Relaxed structures from a DFT study of Au on C's site in C (Fd-3m); neutral

They can include metastable forms, forms that only their symmetry keeps from distorting, and reference structures, such as a clean host or a free molecule. Many lattices were held, and may come from another functional.

A supercell with the defect (1 Au and 63 C atoms, net moment 3 μB), relaxed in r2SCAN:
64
Lattice="0 0 7.1222 0 -7.1222 0 7.1222 0 0" pbc="T T T"
Au 0.445 -6.677 0.445
C 4.006 -6.677 0.445
C 2.268 -4.855 0.424
C 0.445 -3.116 0.445
C 4.006 -3.116 0.445
C 5.745 -1.378 0.424
C 5.745 -4.855 0.466
C 2.268 -1.378 0.466
C 3.122 -5.789 1.334
C 1.334 -4 1.334
C 4.867 -3.977 1.333
C 3.145 -2.255 1.333
C 6.679 -2.232 1.334
C 4.89 -0.444 1.334
C 6.473 -5.583 1.54
C 1.54 -0.65 1.54
C 3.998 -4.894 2.228
C 2.228 -3.125 2.228
C 5.784 -3.108 2.228
C 4.015 -1.338 2.228
C 2.268 -6.698 2.268
C 5.745 -6.656 2.268
C 0.424 -4.855 2.268
C 0.466 -1.378 2.268
C 1.334 -5.789 3.122
C 4.867 -5.789 3.145
C 3.113 -4.009 3.113
C 6.679 -3.977 3.145
C 1.333 -2.255 3.145
C 4.899 -2.223 3.113
C 3.145 -0.443 3.145
C 6.679 -0.444 3.122
C 0.445 -6.677 4.006
C 4.006 -6.677 4.006
C 2.228 -4.894 3.998
C 5.784 -4.894 4.015
C 0.445 -3.116 4.006
C 4.006 -3.116 4.006
C 2.228 -1.338 4.015
C 5.784 -1.338 3.998
C 3.145 -5.789 4.867
C 6.679 -5.789 4.89
C 1.333 -3.977 4.867
C 4.899 -4.009 4.899
C 6.679 -2.255 4.867
C 3.113 -2.223 4.899
C 1.334 -0.444 4.89
C 4.867 -0.443 4.867
C 2.268 -6.656 5.745
C 5.745 -6.698 5.745
C 0.466 -4.855 5.745
C 0.424 -1.378 5.745
C 4.015 -4.894 5.784
C 2.228 -3.108 5.784
C 5.784 -3.125 5.784
C 3.998 -1.338 5.784
C 1.54 -5.582 6.473
C 6.473 -0.65 6.473
C 4.89 -5.789 6.679
C 3.145 -3.977 6.679
C 6.679 -4 6.679
C 4.867 -2.255 6.679
C 1.334 -2.232 6.679
C 3.122 -0.444 6.679

A supercell with the defect (1 Au and 215 C atoms, net moment 3 μB), relaxed in r2SCAN:
216
Lattice="0 0 10.6834 0 -10.6834 0 10.6834 0 0" pbc="T T T"
Au 0.446 -10.238 0.444
C 4.015 -10.238 0.445
C 7.559 -10.238 0.445
C 5.787 -8.454 0.445
C 2.276 -8.407 0.423
C 0.446 -6.668 0.445
C 4.028 -6.656 0.442
C 7.547 -6.656 0.447
C 2.229 -4.896 0.445
C 5.787 -4.896 0.445
C 9.345 -4.896 0.445
C 0.446 -3.124 0.445
C 4.028 -3.137 0.447
C 7.547 -3.137 0.442
C 9.298 -1.385 0.423
C 5.787 -1.339 0.445
C 9.298 -8.407 0.467
C 2.276 -1.385 0.467
C 3.131 -9.349 1.334
C 6.672 -9.345 1.338
C 1.334 -7.553 1.334
C 4.901 -7.562 1.336
C 8.415 -7.524 1.338
C 3.122 -5.782 1.336
C 6.668 -5.777 1.335
C 10.236 -5.781 1.338
C 1.339 -4.012 1.338
C 4.906 -4.015 1.335
C 8.453 -4.01 1.336
C 3.16 -2.269 1.338
C 6.673 -2.231 1.336
C 10.24 -2.24 1.334
C 4.903 -0.448 1.338
C 8.444 -0.444 1.334
C 10.03 -9.139 1.544
C 1.546 -0.655 1.545
C 5.787 -10.238 2.228
C 4.011 -8.457 2.226
C 7.549 -8.448 2.235
C 2.227 -6.673 2.226
C 5.785 -6.673 2.228
C 9.339 -6.658 2.235
C 0.446 -4.896 2.228
C 4.011 -4.899 2.228
C 7.564 -4.894 2.228
C 2.236 -3.135 2.235
C 5.79 -3.12 2.228
C 9.347 -3.12 2.226
C 4.026 -1.345 2.235
C 7.564 -1.336 2.226
C 2.276 -10.26 2.275
C 9.298 -10.216 2.275
C 0.423 -8.407 2.275
C 0.467 -1.385 2.275
C 1.334 -9.349 3.13
C 4.901 -9.347 3.121
C 3.116 -7.568 3.115
C 6.669 -7.561 3.121
C 1.336 -5.782 3.121
C 4.896 -5.787 3.117
C 8.452 -5.778 3.121
C 3.122 -4.014 3.121
C 6.678 -4.006 3.117
C 10.238 -4.01 3.121
C 4.905 -2.231 3.121
C 8.458 -2.225 3.115
C 6.673 -0.445 3.121
C 10.24 -0.444 3.13
C 8.415 -9.344 3.159
C 10.235 -7.524 3.159
C 1.339 -2.269 3.159
C 3.159 -0.448 3.159
C 0.446 -10.238 4.014
C 4.028 -10.24 4.027
C 7.547 -10.235 4.027
C 2.227 -8.457 4.009
C 5.785 -8.454 4.01
C 9.339 -8.448 4.025
C 0.443 -6.656 4.027
C 4.007 -6.677 4.006
C 7.564 -6.674 4.009
C 2.229 -4.899 4.01
C 5.787 -4.896 4.007
C 9.345 -4.894 4.01
C 0.448 -3.137 4.027
C 4.01 -3.119 4.009
C 7.568 -3.116 4.006
C 2.236 -1.345 4.025
C 5.79 -1.338 4.01
C 9.347 -1.336 4.009
C 3.122 -9.347 4.9
C 6.668 -9.347 4.905
C 10.236 -9.345 4.902
C 1.336 -7.562 4.9
C 4.896 -7.565 4.896
C 8.452 -7.561 4.904
C 3.118 -5.787 4.896
C 6.676 -5.785 4.897
C 10.238 -5.777 4.905
C 1.336 -4.015 4.906
C 4.898 -4.007 4.898
C 8.456 -4.006 4.896
C 3.122 -2.231 4.905
C 6.678 -2.227 4.896
C 10.238 -2.231 4.9
C 1.339 -0.448 4.902
C 4.906 -0.446 4.906
C 8.452 -0.445 4.9
C 2.229 -10.238 5.786
C 5.787 -10.238 5.786
C 9.345 -10.238 5.786
C 0.446 -8.454 5.786
C 4.011 -8.454 5.784
C 7.564 -8.454 5.789
C 2.229 -6.673 5.784
C 5.787 -6.676 5.786
C 9.345 -6.673 5.789
C 0.445 -4.896 5.786
C 4.008 -4.896 5.786
C 7.566 -4.896 5.786
C 2.229 -3.12 5.789
C 5.787 -3.117 5.786
C 9.345 -3.12 5.784
C 0.446 -1.339 5.786
C 4.011 -1.338 5.789
C 7.564 -1.338 5.784
C 1.339 -9.345 6.671
C 4.906 -9.347 6.667
C 8.453 -9.347 6.673
C 3.122 -7.561 6.668
C 6.678 -7.565 6.677
C 10.238 -7.562 6.673
C 1.336 -5.777 6.667
C 4.898 -5.785 6.675
C 8.456 -5.787 6.677
C 3.118 -4.005 6.677
C 6.676 -4.007 6.675
C 10.238 -4.015 6.667
C 1.336 -2.231 6.673
C 4.896 -2.227 6.677
C 8.452 -2.231 6.668
C 3.122 -0.445 6.673
C 6.668 -0.446 6.667
C 10.235 -0.448 6.671
C 4.028 -10.235 7.546
C 7.547 -10.24 7.546
C 2.236 -8.448 7.548
C 0.448 -6.656 7.546
C 0.443 -3.137 7.546
C 9.339 -1.345 7.548
C 0.446 -10.238 7.558
C 5.79 -8.454 7.563
C 9.347 -8.457 7.563
C 4.01 -6.674 7.563
C 7.568 -6.677 7.567
C 2.229 -4.894 7.563
C 5.787 -4.896 7.565
C 9.345 -4.899 7.563
C 4.007 -3.116 7.567
C 7.564 -3.119 7.563
C 2.227 -1.336 7.563
C 5.785 -1.338 7.563
C 3.16 -9.345 8.414
C 10.24 -9.349 8.443
C 1.339 -7.524 8.414
C 10.235 -2.269 8.414
C 1.334 -0.444 8.443
C 8.415 -0.448 8.414
C 6.673 -9.347 8.452
C 4.905 -7.561 8.451
C 8.458 -7.568 8.458
C 3.122 -5.778 8.451
C 6.678 -5.787 8.455
C 10.238 -5.782 8.452
C 1.336 -4.01 8.452
C 4.896 -4.005 8.456
C 8.452 -4.014 8.451
C 3.116 -2.225 8.458
C 6.669 -2.231 8.451
C 4.901 -0.445 8.452
C 9.298 -10.26 9.297
C 2.276 -10.216 9.297
C 5.787 -10.238 9.344
C 7.564 -8.457 9.347
C 0.467 -8.407 9.297
C 4.026 -8.448 9.338
C 2.236 -6.658 9.338
C 5.79 -6.673 9.344
C 9.347 -6.673 9.347
C 0.446 -4.896 9.344
C 4.011 -4.894 9.344
C 7.564 -4.899 9.344
C 2.227 -3.12 9.347
C 5.785 -3.12 9.344
C 9.339 -3.135 9.338
C 0.423 -1.385 9.297
C 4.01 -1.336 9.347
C 7.549 -1.345 9.338
C 1.546 -9.138 10.028
C 10.029 -0.655 10.028
C 4.903 -9.345 10.235
C 8.444 -9.349 10.239
C 6.673 -7.562 10.237
C 10.24 -7.553 10.239
C 3.159 -7.524 10.234
C 1.339 -5.781 10.235
C 4.906 -5.777 10.237
C 8.452 -5.782 10.237
C 3.122 -4.01 10.237
C 6.668 -4.015 10.237
C 10.235 -4.012 10.235
C 8.415 -2.269 10.234
C 1.334 -2.239 10.239
C 4.901 -2.231 10.237
C 3.13 -0.444 10.239
C 6.672 -0.448 10.235

A supercell with the defect (1 Au and 63 C atoms, net moment 3 μB), relaxed in HSE06 with r2SCAN's correction to the forces for the k-mesh:
64
Lattice="0 0 7.0868 0 -7.0868 0 7.0868 0 0" pbc="T T T"
Au 0.445 -6.644 0.44
C 3.988 -6.644 0.44
C 2.259 -4.83 0.422
C 0.445 -3.101 0.44
C 3.988 -3.101 0.44
C 5.717 -1.371 0.422
C 5.717 -4.83 0.459
C 2.259 -1.372 0.459
C 3.106 -5.758 1.326
C 1.328 -3.979 1.326
C 4.844 -3.956 1.326
C 3.13 -2.242 1.326
C 6.646 -2.219 1.326
C 4.867 -0.44 1.326
C 6.44 -5.552 1.532
C 1.534 -0.646 1.533
C 3.981 -4.869 2.215
C 2.219 -3.108 2.215
C 5.757 -3.093 2.215
C 3.996 -1.332 2.215
C 2.259 -6.662 2.255
C 5.717 -6.625 2.255
C 0.426 -4.83 2.255
C 0.463 -1.371 2.255
C 1.328 -5.758 3.105
C 4.844 -5.759 3.128
C 3.099 -3.987 3.097
C 6.646 -3.956 3.128
C 1.327 -2.242 3.129
C 4.875 -2.211 3.097
C 3.13 -0.44 3.129
C 6.646 -0.44 3.105
C 0.445 -6.644 3.984
C 3.988 -6.644 3.984
C 2.219 -4.869 3.976
C 5.757 -4.869 3.992
C 0.445 -3.101 3.984
C 3.988 -3.101 3.984
C 2.219 -1.332 3.992
C 5.757 -1.332 3.976
C 3.13 -5.758 4.842
C 1.327 -3.956 4.842
C 6.646 -2.242 4.842
C 4.844 -0.44 4.842
C 6.646 -5.758 4.866
C 4.875 -3.987 4.874
C 3.099 -2.211 4.874
C 1.328 -0.44 4.866
C 5.717 -6.662 5.713
C 2.259 -6.625 5.713
C 0.463 -4.83 5.713
C 0.426 -1.372 5.713
C 3.996 -4.869 5.753
C 2.219 -3.093 5.753
C 5.757 -3.108 5.753
C 3.981 -1.332 5.753
C 1.534 -5.551 6.438
C 6.439 -0.646 6.438
C 4.867 -5.758 6.644
C 3.13 -3.956 6.645
C 6.646 -3.979 6.645
C 1.328 -2.219 6.645
C 4.844 -2.242 6.645
C 3.107 -0.44 6.645

A supercell with the defect (1 Au and 63 C atoms, net moment 3 μB), relaxed in PBEsol with r2SCAN's correction to the forces for the k-mesh:
64
Lattice="0 0 7.1099 0 -7.1099 0 7.1099 0 0" pbc="T T T"
Au 0.447 -6.666 0.441
C 4.001 -6.666 0.442
C 2.266 -4.846 0.424
C 0.446 -3.111 0.442
C 4.001 -3.111 0.443
C 5.737 -1.375 0.424
C 5.737 -4.847 0.46
C 2.265 -1.375 0.46
C 3.117 -5.777 1.331
C 1.332 -3.992 1.331
C 4.86 -3.969 1.331
C 3.14 -2.249 1.331
C 6.667 -2.226 1.331
C 4.882 -0.442 1.331
C 6.462 -5.571 1.536
C 1.538 -0.648 1.538
C 3.994 -4.886 2.222
C 2.227 -3.119 2.222
C 5.776 -3.103 2.222
C 4.009 -1.336 2.222
C 2.266 -6.684 2.262
C 5.737 -6.648 2.261
C 0.429 -4.847 2.261
C 0.464 -1.375 2.262
C 1.332 -5.777 3.116
C 4.86 -5.777 3.139
C 3.109 -4 3.108
C 6.667 -3.969 3.139
C 1.332 -2.249 3.139
C 4.891 -2.218 3.108
C 3.14 -0.442 3.139
C 6.667 -0.442 3.116
C 0.446 -6.666 3.997
C 4.001 -6.665 3.997
C 2.227 -4.885 3.989
C 5.776 -4.886 4.004
C 0.446 -3.111 3.997
C 4.001 -3.111 3.997
C 2.227 -1.336 4.005
C 5.776 -1.336 3.989
C 3.14 -5.776 4.858
C 6.667 -5.776 4.881
C 1.332 -3.969 4.858
C 4.891 -4 4.889
C 3.109 -2.218 4.889
C 6.667 -2.249 4.858
C 1.332 -0.441 4.881
C 4.859 -0.442 4.858
C 5.737 -6.684 5.732
C 2.265 -6.647 5.733
C 0.464 -4.846 5.732
C 0.428 -1.375 5.733
C 4.009 -4.885 5.772
C 2.227 -3.103 5.772
C 5.776 -3.119 5.772
C 3.993 -1.336 5.772
C 1.538 -5.57 6.46
C 6.461 -0.648 6.46
C 4.882 -5.777 6.666
C 3.14 -3.969 6.666
C 6.667 -3.992 6.666
C 1.332 -2.226 6.666
C 4.859 -2.249 6.666
C 3.117 -0.441 6.666
